Relaxed structures: InAlPSb

In InAlPSb, every P atom was replaced by N or As. Each began in the structure of InAlPSb, and the atoms and the lattice relaxed within its symmetry.

InAlAsSb (R3m), held on the lattice of InAlPSb, relaxed in PBE (Quantum ESPRESSO):
{"group": "R3m", "cell": {"a": 4.262, "c": 21.332}, "sites": [["Al", "3a", 0, 0, 0.0052], ["As", "3a", 0, 0, 0.3698], ["In", "3a", 0, 0, 0.4931], ["Sb", "3a", 0, 0, 0.8818]]}
